Relaxed structures from a DFT study of Sb on Ga's site in Ga2O3 (C2/m)

They can include metastable forms and reference structures, such as a clean host or a free molecule. Learned potentials proposed many of the starting structures, and made any amorphous part.

A periodic cell (Ga31O48Sb, charge +2), relaxed in r2SCAN:
80
Lattice="7.5168 1.5199 -5.6385 -6.1282 7.5993 -0.0024 4.7396 7.5993 5.6432" pbc="T T T"
O 3.428 6.08 -5.315
Ga 5.235 3.055 -4.611
Ga 5.313 6.087 -4.61
O 7.253 3.099 -4.243
O 1.134 7.571 -4.246
Ga 2.162 5.99 -3.965
Sb 2.146 9.137 -3.954
O 4.876 7.632 -3.46
O 5.043 1.531 -3.437
O 4.953 4.568 -3.446
O 2.589 3.059 -2.245
O 2.57 6.095 -2.192
O 8.716 7.604 -2.182
O 2.566 12.165 -2.187
O 2.61 9.13 -2.141
Ga 5.423 4.566 -1.665
Ga -0.677 6.078 -1.659
Ga 5.4 7.602 -1.676
Ga 5.396 10.638 -1.679
Ga -0.696 9.126 -1.64
O 0.304 4.55 -1.373
O 6.415 6.093 -1.387
O 0.324 7.61 -1.39
O 6.407 9.121 -1.412
O 0.32 10.645 -1.404
O 6.417 12.146 -1.41
Ga 2.221 1.557 -1.139
Ga 2.211 4.553 -1.055
Ga 8.322 6.099 -1.03
Ga 8.312 9.119 -1.047
Ga 2.187 7.545 -0.942
Ga 2.185 10.713 -0.942
O 4.09 4.548 -0.355
O -2.038 6.096 -0.365
O 4.077 7.599 -0.352
O -2.05 9.102 -0.364
O 10.237 9.12 -0.322
O 4.079 10.652 -0.348
O 4.092 13.699 -0.33
O 2.031 3.025 0.33
O -4.079 7.595 0.308
O 2.031 9.131 0.343
O 8.135 10.629 0.34
O 2.033 6.054 0.368
O 8.136 7.614 0.355
O 2.026 12.191 0.376
Ga -2.112 7.597 1.022
Ga 3.922 9.121 1.05
Ga -2.217 10.631 1.042
Ga 3.855 15.2 1.036
Ga 3.918 6.062 1.058
Ga 3.921 12.174 1.07
O -0.305 4.603 1.388
O 5.809 6.065 1.394
O -0.256 7.614 1.367
O 5.813 9.105 1.378
O -0.312 10.615 1.354
O 5.831 12.155 1.359
Ga 6.797 10.621 1.638
Ga 0.766 3.157 1.681
Ga 0.724 6.1 1.696
Ga 6.8 7.585 1.651
Ga 0.728 9.136 1.686
Ga 0.667 12.143 1.653
O 3.533 4.539 2.21
O 3.539 7.594 2.196
O -2.657 9.078 2.18
O 3.571 10.64 2.207
O 3.589 13.704 2.214
O 1.205 9.109 3.446
O 1.198 12.119 3.407
O 1.178 15.193 3.422
Ga 4.021 7.59 3.959
Ga 4.039 10.628 3.982
Ga -2.103 12.154 3.982
O 5.04 9.101 4.297
O -1.089 13.675 4.287
Ga 0.839 13.628 4.502
Ga 0.807 10.621 4.581
O 2.709 10.628 5.302

A periodic cell (Ga31O48Sb), relaxed in r2SCAN:
80
Lattice="7.5168 1.5199 -5.6385 -6.1282 7.5993 -0.0024 4.7396 7.5993 5.6432" pbc="T T T"
O 3.415 6.096 -5.325
Ga 5.171 3.083 -4.588
Ga 5.3 6.083 -4.621
O 6.999 3.209 -4.272
O 1.178 7.739 -4.219
Ga 8.22 4.595 -3.965
Ga 2.143 6.147 -3.962
Sb 2.317 9.392 -3.903
O 4.899 7.62 -3.467
O 4.937 1.532 -3.432
O 4.823 4.619 -3.423
O 2.578 3.04 -2.232
O 2.541 6.097 -2.17
O 8.72 7.599 -2.199
O 2.574 12.161 -2.18
O 2.59 9.062 -1.927
Ga 5.418 4.57 -1.683
Ga -0.635 6.062 -1.677
Ga 5.374 7.589 -1.68
Ga -0.669 9.129 -1.678
Ga 5.41 10.617 -1.67
O 0.325 4.53 -1.357
O 6.42 6.089 -1.398
O 6.405 9.092 -1.386
O 0.317 10.66 -1.394
O 6.413 12.141 -1.398
O 0.303 7.605 -1.343
Ga 2.264 1.493 -1.144
Ga 2.228 4.541 -1.05
Ga 8.339 6.091 -1.041
Ga 8.318 9.105 -1.046
Ga 2.181 7.547 -0.909
Ga 2.203 10.667 -0.934
O 4.097 4.556 -0.356
O -1.968 6.029 -0.388
O -2.001 9.142 -0.383
O 4.108 7.573 -0.299
O 10.21 9.124 -0.346
O 4.114 10.671 -0.316
O 4.114 13.711 -0.34
O -3.938 7.514 0.094
O 2.038 3.03 0.345
O 8.171 7.6 0.329
O 8.104 10.634 0.343
O 2.037 6.05 0.39
O 2.05 12.186 0.375
O 2.034 9.139 0.469
Ga -2.139 7.578 0.962
Ga -2.213 10.632 1.032
Ga 3.943 15.24 1.041
Ga 3.93 6.071 1.071
Ga 3.917 9.125 1.087
Ga 3.953 12.19 1.062
O -0.315 4.579 1.402
O 5.83 6.078 1.361
O -0.277 7.592 1.377
O 5.819 9.141 1.372
O -0.307 10.641 1.354
O 5.859 12.236 1.377
Ga 6.815 7.615 1.591
Ga 0.682 12.158 1.637
Ga 0.703 6.076 1.687
Ga 0.67 9.129 1.715
Ga 6.78 10.679 1.659
O 3.559 4.545 2.205
O 3.573 7.593 2.231
O -2.518 9.083 2.173
O 3.619 10.667 2.231
O 3.636 13.719 2.198
O 1.232 15.185 3.321
O 1.189 12.125 3.392
O 1.164 9.113 3.466
Ga 4.045 7.584 4
Ga 4.044 10.618 4.017
Ga -2.091 12.15 3.974
O -1.075 13.661 4.248
O 5.061 9.098 4.299
Ga 0.872 13.652 4.481
Ga 0.791 10.646 4.591
O 2.662 10.659 5.27

A periodic cell (Ga31O48Sb, charge +1, atomic moments summing to 0.8 μB), relaxed in r2SCAN:
80
Lattice="7.5168 1.5199 -5.6385 -6.1282 7.5993 -0.0024 4.7396 7.5993 5.6432" pbc="T T T"
O 3.426 6.089 -5.314
Ga 5.238 3.064 -4.598
Ga 5.31 6.09 -4.613
O 7.166 3.135 -4.255
O 1.132 7.634 -4.239
Ga 2.147 6.067 -3.962
Sb 2.248 9.215 -3.926
O 4.894 7.633 -3.464
O 4.992 1.534 -3.434
O 4.916 4.587 -3.437
O 2.587 3.061 -2.236
O 2.563 6.103 -2.18
O 8.718 7.61 -2.19
O 2.572 12.165 -2.185
O 2.595 9.117 -2
Ga 5.422 4.574 -1.668
Ga -0.657 6.076 -1.67
Ga 5.392 7.604 -1.678
Ga -0.677 9.133 -1.658
Ga 5.396 10.632 -1.676
O 0.316 4.548 -1.364
O 6.419 6.098 -1.391
O 0.315 7.61 -1.362
O 6.408 9.117 -1.399
O 0.317 10.66 -1.39
O 6.417 12.143 -1.405
Ga 2.242 1.535 -1.146
Ga 2.219 4.558 -1.05
Ga 8.332 6.099 -1.04
Ga 8.32 9.121 -1.042
Ga 2.188 7.558 -0.927
Ga 2.192 10.701 -0.93
O 4.093 4.559 -0.353
O -2.004 6.068 -0.378
O -2.022 9.133 -0.375
O 4.094 7.593 -0.325
O 10.23 9.128 -0.333
O 4.098 10.669 -0.326
O 4.101 13.703 -0.34
O -4 7.573 0.166
O 2.034 3.031 0.34
O 8.156 7.61 0.341
O 8.137 10.636 0.347
O 2.035 6.062 0.38
O 2.035 9.138 0.414
O 2.038 12.195 0.379
Ga -2.13 7.595 0.982
Ga -2.217 10.636 1.037
Ga 3.897 15.216 1.034
Ga 3.925 6.073 1.065
Ga 3.923 9.129 1.072
Ga 3.941 12.184 1.066
O -0.306 4.599 1.394
O 5.821 6.072 1.377
O -0.273 7.614 1.379
O 5.822 9.126 1.375
O -0.312 10.631 1.363
O 5.849 12.191 1.37
Ga 6.809 7.599 1.622
Ga 6.803 10.649 1.648
Ga 0.737 3.126 1.679
Ga 0.713 6.101 1.691
Ga 0.703 9.138 1.706
Ga 0.675 12.152 1.651
O 3.546 4.546 2.208
O 3.56 7.597 2.215
O -2.614 9.082 2.176
O 3.591 10.659 2.219
O 3.606 13.71 2.206
O 1.194 12.124 3.407
O 1.214 15.194 3.367
O 1.193 9.116 3.46
Ga 4.039 7.589 3.981
Ga 4.045 10.63 3.995
Ga -2.094 12.153 3.978
O 5.051 9.107 4.289
O -1.079 13.669 4.266
Ga 0.856 13.648 4.494
Ga 0.804 10.633 4.594
O 2.699 10.641 5.294

A periodic cell (Ga31O48Sb, charge +2), relaxed in r2SCAN:
80
Lattice="7.5168 1.5199 -5.6385 -6.1282 7.5993 -0.0024 4.7396 7.5993 5.6432" pbc="T T T"
O 3.447 6.115 -5.291
Ga 5.288 3.02 -4.606
Ga 5.319 5.989 -4.602
O 7.198 3.043 -4.276
O 1.068 7.585 -4.265
Ga 8.213 4.551 -3.982
Ga 2.089 6.077 -3.992
Ga 2.005 9.113 -3.947
O 4.926 1.504 -3.443
O 4.931 4.536 -3.432
O 4.997 7.597 -3.423
O 2.589 3.049 -2.209
O 2.574 6.09 -2.219
O 8.699 7.593 -2.192
O 2.584 9.117 -2.214
O 2.581 12.146 -2.218
Ga 5.427 4.54 -1.665
Ga -0.652 6.067 -1.711
Ga -0.67 9.11 -1.706
Ga 5.458 7.582 -1.585
Ga 5.453 10.653 -1.583
O 0.301 4.546 -1.366
O 6.431 6.056 -1.395
O 6.436 9.118 -1.425
O 0.296 10.623 -1.377
O 6.426 12.182 -1.39
O 0.295 7.594 -1.347
Ga 2.155 1.561 -1.097
Ga 2.217 4.574 -1.061
Ga 2.219 7.599 -1.053
Ga 2.21 10.639 -1.051
Ga 8.335 6.064 -1.042
Ga 8.338 9.114 -1.036
O 4.097 4.561 -0.353
O -2.013 6.121 -0.345
O 4.097 7.602 -0.344
O -2.019 9.075 -0.342
O 10.21 9.115 -0.346
O 4.092 10.633 -0.343
O 4.08 13.67 -0.345
O 2.044 6.077 0.338
O 8.146 7.596 0.349
O 2.041 9.114 0.337
O 8.149 10.646 0.342
O 2.028 12.147 0.341
O 2.057 3.007 0.356
O -4.089 7.598 0.408
Ga 3.93 6.099 1.05
Sb -2.187 7.598 1.022
Ga -2.203 10.727 1.045
Ga 3.909 12.153 1.047
Ga 3.902 15.185 1.027
Ga 3.927 9.124 1.058
O -0.299 4.562 1.367
O 5.831 6.09 1.391
O -0.257 7.597 1.381
O 5.837 9.121 1.377
O -0.309 10.638 1.375
O 5.824 12.162 1.375
Ga 0.701 12.167 1.649
Ga 0.771 6.032 1.678
Ga 6.839 7.605 1.68
Ga 0.764 9.168 1.67
Ga 6.827 10.648 1.662
O 3.534 4.585 2.212
O 3.537 7.606 2.202
O -2.524 9.115 2.219
O 3.54 10.638 2.204
O 3.529 13.675 2.202
O 1.18 9.113 3.438
O 1.191 12.15 3.425
O 1.16 15.203 3.473
Ga 4.007 7.604 3.972
Ga 4.024 10.638 3.969
Ga -2.118 12.171 3.982
O 5.015 9.117 4.276
O -1.116 13.688 4.278
Ga 0.77 13.641 4.537
Ga 0.815 10.632 4.585
O 2.696 10.638 5.284

A periodic cell (Ga31O48Sb), relaxed in r2SCAN:
80
Lattice="7.5168 1.5199 -5.6385 -6.1282 7.5993 -0.0024 4.7396 7.5993 5.6432" pbc="T T T"
O 3.413 6.051 -5.299
Ga 5.296 2.997 -4.603
Ga 5.32 5.981 -4.596
O 7.203 3.047 -4.268
O 1.07 7.565 -4.267
Ga 8.23 4.549 -3.97
Ga 2.1 6.064 -3.981
Ga 2.014 9.104 -3.977
O 4.945 1.491 -3.442
O 4.935 4.483 -3.431
O 4.809 7.31 -3.306
O 2.553 3.04 -2.219
O 2.513 6.069 -2.2
O 8.726 7.573 -2.16
O 2.576 9.102 -2.226
O 2.537 12.156 -2.194
Ga 5.443 4.531 -1.671
Ga -0.7 6.058 -1.676
Ga -0.71 9.119 -1.674
Ga 5.43 7.533 -1.598
Ga 5.435 10.684 -1.602
O 6.405 9.108 -1.488
O 0.289 4.542 -1.369
O 0.273 7.593 -1.376
O 0.315 10.616 -1.378
O 6.443 6.038 -1.323
O 6.442 12.186 -1.343
Ga 2.182 1.534 -1.061
Ga 2.202 4.555 -1.057
Ga 2.223 10.63 -1.059
Ga 8.338 6.057 -1.021
Ga 2.192 7.59 -1.047
Ga 8.326 9.108 -1.048
O 4.112 4.572 -0.361
O -2.054 5.956 -0.391
O -2.057 9.229 -0.391
O 4.091 7.605 -0.328
O 10.221 9.101 -0.346
O 4.102 10.642 -0.324
O 4.092 13.659 -0.344
O 2.017 3.055 0.335
O 2.073 6.051 0.328
O -4.224 7.592 0.294
O 2.076 9.142 0.318
O 8.144 10.61 0.343
O 8.155 7.596 0.352
O 2.037 12.146 0.362
Ga 3.94 6.107 1.037
Ga 3.938 9.123 1.049
Ga -2.203 10.722 1.032
Ga 3.914 15.174 1.041
Ga 3.913 12.151 1.06
Sb -2.199 7.59 1.187
O 5.847 9.108 1.342
O -0.285 4.564 1.409
O 5.838 6.091 1.395
O -0.034 7.595 1.375
O -0.287 10.626 1.392
O 5.819 12.151 1.386
Ga 0.823 6.024 1.695
Ga 6.852 7.6 1.684
Ga 0.822 9.167 1.684
Ga 6.823 10.639 1.659
Ga 0.699 12.162 1.657
O 3.548 4.619 2.201
O 3.543 7.614 2.205
O 3.544 10.628 2.212
O 3.537 13.667 2.204
O -2.705 9.392 2.329
O 1.174 12.143 3.425
O 1.206 9.128 3.469
O 1.195 15.196 3.45
Ga 4.027 7.593 3.976
Ga 4.026 10.633 3.981
Ga -2.108 12.156 3.97
O 5.026 9.115 4.232
O -1.106 13.671 4.246
Ga 0.819 10.639 4.604
Ga 0.795 13.65 4.576
O 2.705 10.603 5.299

A periodic cell (Ga31O48Sb, charge +1, atomic moments summing to 0.9 μB), relaxed in r2SCAN:
80
Lattice="7.5168 1.5199 -5.6385 -6.1282 7.5993 -0.0024 4.7396 7.5993 5.6432" pbc="T T T"
O 3.428 6.081 -5.289
Ga 5.289 3.009 -4.6
Ga 5.319 5.986 -4.599
O 7.196 3.042 -4.269
O 1.063 7.571 -4.262
Ga 8.219 4.545 -3.973
Ga 2.089 6.068 -3.984
Ga 2.004 9.105 -3.958
O 4.932 1.496 -3.442
O 4.931 4.517 -3.429
O 4.93 7.485 -3.369
O 2.57 3.044 -2.212
O 2.556 6.08 -2.209
O 8.716 7.577 -2.173
O 2.576 9.105 -2.216
O 2.573 12.144 -2.206
Ga 5.433 4.533 -1.665
Ga -0.678 6.06 -1.695
Ga -0.689 9.113 -1.692
Ga 5.452 7.56 -1.581
Ga 5.445 10.662 -1.581
O 0.298 4.543 -1.367
O 6.439 6.043 -1.358
O 0.284 7.589 -1.358
O 6.427 9.112 -1.445
O 0.306 10.619 -1.379
O 6.432 12.181 -1.363
Ga 2.163 1.547 -1.08
Ga 2.211 4.564 -1.056
Ga 2.215 10.63 -1.051
Ga 8.339 6.054 -1.029
Ga 2.204 7.591 -1.047
Ga 8.334 9.107 -1.036
O 4.103 4.564 -0.353
O -2.036 6.026 -0.374
O -2.04 9.157 -0.372
O 4.094 7.599 -0.333
O 10.213 9.106 -0.341
O 4.094 10.631 -0.329
O 4.086 13.661 -0.341
O 2.054 6.063 0.337
O 2.053 9.121 0.334
O 8.145 10.627 0.347
O 2.037 3.027 0.35
O -4.162 7.592 0.356
O 8.148 7.592 0.354
O 2.032 12.141 0.351
Ga 3.933 6.097 1.047
Ga -2.202 10.717 1.038
Ga 3.903 15.177 1.037
Sb -2.192 7.59 1.078
Ga 3.928 9.118 1.06
Ga 3.909 12.148 1.055
O -0.293 4.557 1.391
O 5.832 6.086 1.397
O -0.164 7.591 1.402
O 5.839 9.112 1.363
O -0.298 10.629 1.385
O 5.818 12.154 1.384
Ga 0.792 6.024 1.691
Ga 6.843 7.598 1.685
Ga 0.787 9.161 1.683
Ga 6.823 10.64 1.663
Ga 0.7 12.161 1.654
O 3.539 4.59 2.208
O 3.537 7.603 2.207
O 3.54 10.63 2.212
O 3.528 13.667 2.203
O -2.59 9.216 2.268
O 1.18 12.141 3.427
O 1.195 9.117 3.458
O 1.171 15.195 3.464
Ga 4.012 7.596 3.977
Ga 4.023 10.636 3.979
Ga -2.116 12.159 3.979
O 5.017 9.114 4.255
O -1.115 13.677 4.266
Ga 0.815 10.632 4.599
Ga 0.777 13.639 4.556
O 2.699 10.62 5.295

A periodic cell (Ga63O96Sb, charge +2), relaxed in r2SCAN:
160
Lattice="0 -12.1589 0 10.8679 0 5.6456 -2.7772 -6.0795 11.2817" pbc="T T T"
O -0.302 -10.627 1.361
O -0.286 -7.6 1.368
O -0.286 -4.556 1.368
O -0.302 -1.529 1.361
Ga 0.614 -12.157 1.712
Ga 0.702 -9.114 1.664
Ga 0.703 -6.077 1.664
Ga 0.702 -3.041 1.665
O 3.606 -10.642 2.221
O 3.552 -7.59 2.221
O 3.552 -4.569 2.221
O 3.607 -1.516 2.221
O 1.213 -12.16 3.435
O 1.206 -9.132 3.429
O 1.189 -6.08 3.435
O 1.206 -3.027 3.429
Ga 4.039 -7.589 3.995
Ga 4.04 -4.57 3.994
Ga 4.055 -10.629 4.06
Ga 4.054 -1.529 4.06
O 5.044 -12.159 4.216
O 5.037 -9.113 4.253
O 5.043 -6.079 4.271
O 5.038 -3.046 4.253
Ga 0.813 -13.679 4.6
Ga 6.95 -12.159 4.62
Ga 0.813 -10.64 4.599
Ga 6.948 -9.11 4.609
Ga 0.825 -7.603 4.589
Ga 6.955 -6.08 4.598
Ga 0.824 -4.557 4.589
Ga 6.948 -3.051 4.61
O 2.699 -13.675 5.301
O 8.824 -12.16 5.3
O 2.7 -10.641 5.302
O 8.824 -9.119 5.296
O 2.707 -7.601 5.294
O 8.837 -6.08 5.293
O 2.708 -4.556 5.294
O 8.824 -3.041 5.296
O 0.645 -12.158 5.993
O 6.76 -10.639 5.995
O 0.653 -9.122 5.987
O 6.776 -7.597 5.994
O 0.653 -6.079 5.994
O 6.776 -4.562 5.995
O 0.652 -3.037 5.988
O 6.759 -1.52 5.996
Ga 2.519 -12.158 6.707
Ga 8.647 -10.633 6.696
Ga 2.529 -9.116 6.692
Ga 8.665 -7.597 6.695
Ga 2.534 -6.078 6.672
Ga 8.665 -4.563 6.695
Ga 2.529 -3.04 6.691
Ga 8.646 -1.527 6.697
O -1.686 -13.678 7.021
O 4.436 -12.155 6.999
O -1.686 -10.634 7.02
O 4.436 -9.114 7.021
O -1.672 -7.593 7.043
O 4.435 -6.076 7.034
O -1.672 -4.561 7.043
O 4.436 -3.039 7.021
Ga -0.682 -15.191 7.291
Ga 5.432 -13.674 7.316
Ga -0.693 -12.156 7.298
Ga 5.433 -10.635 7.316
Ga -0.681 -9.122 7.29
Ga 5.445 -7.595 7.302
Ga -0.667 -6.077 7.308
Ga 5.445 -4.556 7.302
O 2.154 -7.591 7.846
O 2.154 -4.565 7.845
O 2.166 -13.683 7.854
O 8.309 -12.159 7.85
O 2.166 -10.634 7.853
O 8.296 -9.117 7.851
O 8.31 -6.08 7.853
O 8.296 -3.044 7.851
O -0.187 -15.193 9.072
O 5.915 -13.676 9.083
O -0.202 -12.159 9.072
O 5.915 -10.641 9.084
O -0.188 -9.125 9.072
O 5.904 -7.601 9.081
O -0.231 -6.08 9.117
O 5.906 -4.557 9.081
Ga 2.66 -13.676 9.618
Ga 8.767 -12.163 9.63
Ga 2.659 -10.644 9.617
Ga 8.783 -9.125 9.622
Ga 2.711 -7.6 9.574
Ga 8.799 -6.084 9.622
Ga 2.709 -4.558 9.573
Ga 8.784 -3.042 9.622
O 3.646 -15.196 9.929
O 9.782 -13.676 9.901
O 3.648 -12.159 9.914
O 9.783 -10.648 9.901
O 3.645 -9.122 9.929
O 9.788 -7.609 9.912
O 9.788 -4.557 9.912
O 3.652 -6.079 9.954
Ga -0.627 -16.677 10.18
Ga 5.572 -15.193 10.238
Ga -0.573 -13.668 10.223
Ga 5.56 -12.16 10.244
Ga -0.573 -10.649 10.223
Ga 5.57 -9.125 10.239
Ga -0.627 -7.642 10.18
Ga 5.585 -6.079 10.233
O 1.345 -16.763 10.931
O 7.452 -15.202 10.936
O 1.318 -13.682 10.93
O 7.44 -12.16 10.941
O 1.318 -10.636 10.93
O 7.451 -9.118 10.935
O 1.344 -7.554 10.934
O 7.461 -6.08 10.933
O -0.71 -15.238 11.641
O 5.383 -13.683 11.641
O -0.734 -12.159 11.63
O 5.383 -10.635 11.64
O -0.71 -9.08 11.641
O 5.397 -7.595 11.636
O 5.398 -4.563 11.635
O -0.737 -6.08 11.699
Ga 1.157 -15.113 12.327
Ga 7.272 -13.679 12.336
Ga 1.141 -12.158 12.333
Ga 7.272 -10.64 12.336
Ga 1.158 -9.205 12.327
Ga 7.295 -7.6 12.329
Sb 1.169 -6.077 12.302
Ga 7.295 -4.561 12.329
O 3.047 -15.206 12.664
O 3.044 -12.158 12.659
O 3.048 -9.11 12.663
O 3.095 -6.079 12.677
Ga 4.056 -13.669 12.948
Ga 4.057 -10.646 12.948
Ga 4.124 -16.671 12.965
Ga 4.125 -7.644 12.968
O 6.903 -15.206 13.489
O 6.914 -12.159 13.498
O 6.903 -9.113 13.489
O 6.903 -6.08 13.483
O 4.53 -16.722 14.734
O 4.527 -13.683 14.718
O 4.527 -10.635 14.718
O 4.53 -7.596 14.736
Ga 7.366 -15.193 15.262
Ga 7.395 -12.162 15.269
Ga 7.366 -9.13 15.262
Ga 7.356 -6.083 15.256
O 8.364 -16.723 15.56
O 8.394 -13.69 15.554
O 8.394 -10.633 15.554
O 8.364 -7.6 15.56

A periodic cell (Ga63O96Sb), relaxed in r2SCAN:
160
Lattice="0 -12.1589 0 10.8679 0 5.6456 -2.7772 -6.0795 11.2817" pbc="T T T"
O -0.312 -10.613 1.383
O -0.288 -7.596 1.383
O -0.287 -4.562 1.381
O -0.312 -1.543 1.382
Ga 0.626 -12.158 1.667
Ga 0.72 -9.111 1.669
Ga 0.715 -6.079 1.665
Ga 0.72 -3.045 1.669
O 3.572 -7.557 2.21
O 3.572 -4.604 2.212
O 3.439 -10.376 2.333
O 3.439 -1.787 2.334
O 1.195 -12.16 3.421
O 1.181 -6.081 3.44
O 1.146 -9.112 3.451
O 1.144 -3.049 3.452
Ga 4.048 -7.595 3.979
Ga 4.051 -4.572 3.982
Ga 4.05 -10.588 4.05
Ga 4.049 -1.575 4.051
O 5.026 -12.16 4.174
O 5.071 -9.091 4.313
O 5.054 -6.084 4.278
O 5.069 -3.073 4.317
Ga 0.823 -13.68 4.593
Ga 6.953 -12.159 4.601
Ga 0.822 -10.641 4.591
Ga 6.968 -9.1 4.621
Ga 0.817 -7.597 4.599
Ga 6.959 -6.082 4.606
Ga 0.82 -4.564 4.598
Ga 6.965 -3.062 4.624
O 2.703 -13.676 5.323
O 8.841 -12.16 5.303
O 2.7 -10.643 5.321
O 8.841 -9.111 5.307
O 2.711 -7.604 5.285
O 8.839 -6.082 5.299
O 2.712 -4.556 5.286
O 8.839 -3.051 5.307
O 0.647 -12.161 5.991
O 6.767 -10.648 6.001
O 0.65 -9.121 5.996
O 6.79 -7.594 6.008
O 0.659 -6.079 5.994
O 6.789 -4.569 6.01
O 0.651 -3.036 5.997
O 6.769 -1.513 6.002
Ga 2.522 -12.161 6.708
Ga 8.654 -10.634 6.695
Ga 2.529 -9.12 6.696
Ga 8.676 -7.598 6.702
Ga 2.545 -6.079 6.68
Ga 8.677 -4.567 6.701
Ga 2.53 -3.042 6.697
Ga 8.655 -1.526 6.696
O -1.688 -13.672 7.007
O 4.445 -12.156 6.994
O -1.689 -10.642 7.007
O 4.441 -9.118 7.031
O -1.667 -7.592 7.018
O 4.447 -6.077 7.019
O -1.667 -4.563 7.017
O 4.441 -3.035 7.033
Ga -0.69 -15.187 7.292
Ga 5.441 -13.673 7.313
Ga -0.69 -12.156 7.297
Ga 5.44 -10.637 7.313
Ga -0.69 -9.126 7.29
Ga 5.446 -7.596 7.302
Ga -0.662 -6.077 7.311
Ga 5.446 -4.556 7.304
O 2.177 -7.598 7.84
O 2.176 -4.563 7.841
O 2.171 -13.681 7.862
O 8.31 -12.16 7.852
O 2.17 -10.639 7.861
O 8.293 -9.118 7.854
O 8.31 -6.082 7.855
O 8.295 -3.045 7.853
O -0.23 -15.179 9.062
O 5.931 -13.672 9.077
O -0.212 -12.159 9.069
O 5.93 -10.646 9.078
O -0.229 -9.14 9.061
O 5.919 -7.595 9.073
O -0.196 -6.08 9.085
O 5.922 -4.565 9.074
Ga 2.666 -13.684 9.626
Ga 8.776 -12.163 9.627
Ga 2.665 -10.642 9.625
Ga 8.799 -9.128 9.617
Ga 2.665 -7.62 9.608
Ga 8.787 -6.084 9.623
Ga 2.665 -4.545 9.607
Ga 8.802 -3.039 9.616
O 3.672 -15.195 9.911
O 9.786 -13.672 9.908
O 3.661 -12.162 9.902
O 9.785 -10.653 9.908
O 3.67 -9.129 9.912
O 9.779 -7.601 9.918
O 3.634 -6.082 9.92
O 9.78 -4.566 9.918
Ga -0.601 -16.695 10.21
Ga 5.585 -15.195 10.226
Ga -0.587 -13.67 10.228
Ga 5.565 -12.16 10.242
Ga -0.588 -10.648 10.228
Ga 5.583 -9.124 10.228
Ga -0.6 -7.625 10.207
Ga 5.561 -6.081 10.238
O 1.299 -16.598 10.879
O 7.471 -15.186 10.923
O 1.322 -13.661 10.925
O 7.446 -12.16 10.931
O 1.323 -10.66 10.925
O 7.47 -9.133 10.925
O 1.298 -7.721 10.879
O 7.457 -6.081 10.927
O -0.754 -15.176 11.617
O 5.395 -13.679 11.633
O -0.745 -12.159 11.622
O 5.395 -10.639 11.633
O -0.753 -9.144 11.618
O 5.439 -7.63 11.613
O -0.868 -6.081 11.577
O 5.442 -4.531 11.61
Ga 1.156 -15.12 12.318
Ga 7.276 -13.678 12.325
Ga 1.157 -12.16 12.316
Ga 7.276 -10.642 12.325
Ga 1.156 -9.199 12.32
Ga 7.306 -7.601 12.315
Ga 7.307 -4.559 12.315
Sb 1.163 -6.081 12.463
O 3.081 -15.207 12.681
O 3.074 -12.158 12.654
O 3.079 -9.11 12.684
O 3.321 -6.079 12.686
Ga 4.186 -16.665 12.978
Ga 4.072 -13.672 12.953
Ga 4.073 -10.643 12.952
Ga 4.183 -7.651 12.981
O 6.908 -15.202 13.477
O 6.907 -12.16 13.482
O 6.906 -9.118 13.477
O 6.913 -6.08 13.475
O 4.555 -13.674 14.725
O 4.55 -10.646 14.725
O 4.572 -16.697 14.765
O 4.572 -7.624 14.767
Ga 7.372 -15.194 15.255
Ga 7.374 -12.163 15.257
Ga 7.371 -9.131 15.255
Ga 7.377 -6.083 15.255
O 8.367 -16.713 15.526
O 8.374 -13.678 15.538
O 8.373 -10.646 15.538
O 8.368 -7.611 15.525

A periodic cell (Ga31O48Sb, charge +2), relaxed in HSE06:
80
Lattice="7.5168 1.5199 -5.6385 -6.1282 7.5993 -0.0024 4.7396 7.5993 5.6432" pbc="T T T"
O 3.451 6.115 -5.283
Ga 5.295 3.019 -4.606
Ga 5.325 5.991 -4.6
O 7.205 3.04 -4.276
O 1.076 7.586 -4.266
Ga 8.213 4.545 -3.982
Ga 2.089 6.078 -3.991
Ga 2.006 9.113 -3.941
O 4.947 1.503 -3.447
O 4.949 4.538 -3.434
O 5.008 7.604 -3.424
O 2.569 3.048 -2.204
O 2.558 6.092 -2.215
O 8.678 7.592 -2.196
O 2.564 9.116 -2.206
O 2.562 12.146 -2.216
Ga 5.429 4.545 -1.665
Ga -0.642 6.074 -1.714
Ga -0.658 9.11 -1.711
Ga 5.458 7.588 -1.589
Ga 5.452 10.649 -1.589
O 0.294 4.55 -1.368
O 6.42 6.062 -1.392
O 0.295 7.596 -1.351
O 6.429 9.12 -1.415
O 0.287 10.628 -1.375
O 6.419 12.176 -1.39
Ga 2.142 1.562 -1.096
Ga 2.21 4.578 -1.061
Ga 8.329 6.063 -1.044
Ga 2.216 7.601 -1.046
Ga 8.333 9.112 -1.039
Ga 2.205 10.64 -1.048
O 4.095 4.558 -0.356
O -2.011 6.127 -0.362
O -2.014 9.065 -0.355
O 10.207 9.117 -0.353
O 4.092 10.635 -0.35
O 4.078 13.67 -0.356
O 4.097 7.6 -0.349
O 8.154 10.646 0.348
O 2.032 12.148 0.348
O 2.061 3.006 0.362
O 2.045 6.074 0.352
O -4.086 7.596 0.421
O 8.148 7.596 0.357
O 2.042 9.116 0.351
Sb -2.186 7.591 1.017
Ga -2.197 10.727 1.045
Ga 3.919 12.157 1.047
Ga 3.907 15.182 1.026
Ga 3.936 6.105 1.055
Ga 3.933 9.125 1.059
O -0.293 4.555 1.365
O 5.839 6.086 1.391
O -0.265 7.596 1.377
O 5.845 9.122 1.38
O -0.302 10.636 1.374
O 5.836 12.162 1.374
Ga 0.7 12.164 1.647
Ga 0.756 6.032 1.675
Ga 6.835 7.604 1.679
Ga 0.755 9.161 1.67
Ga 6.828 10.646 1.661
O 3.555 4.583 2.211
O 3.556 7.61 2.204
O -2.508 9.106 2.211
O 3.561 10.64 2.202
O 3.549 13.674 2.2
O 1.163 9.114 3.438
O 1.172 12.152 3.427
O 1.135 15.202 3.476
Ga 4.011 7.603 3.974
Ga 4.026 10.643 3.968
Ga -2.112 12.167 3.984
O 5.005 9.12 4.275
O -1.125 13.686 4.278
Ga 0.756 13.638 4.538
Ga 0.809 10.631 4.585
O 2.695 10.647 5.278
